Relaxed structures: MoSiC2

In MoSiC2, every Mo atom was replaced by Ti, Ta or W. Each began in the structure of MoSiC2, and the atoms and the lattice relaxed within its symmetry.

TiSiC2 (R3m), held on the lattice of MoSiC2, relaxed in PBE (Quantum ESPRESSO):
{"group": "R3m", "cell": {"a": 3.111, "c": 16.76}, "sites": [["C", "3a", 0, 0, 0.0057], ["C", "3a", 0, 0, 0.4918], ["Si", "3a", 0, 0, 0.3754], ["Ti", "3a", 0, 0, 0.8772]]}
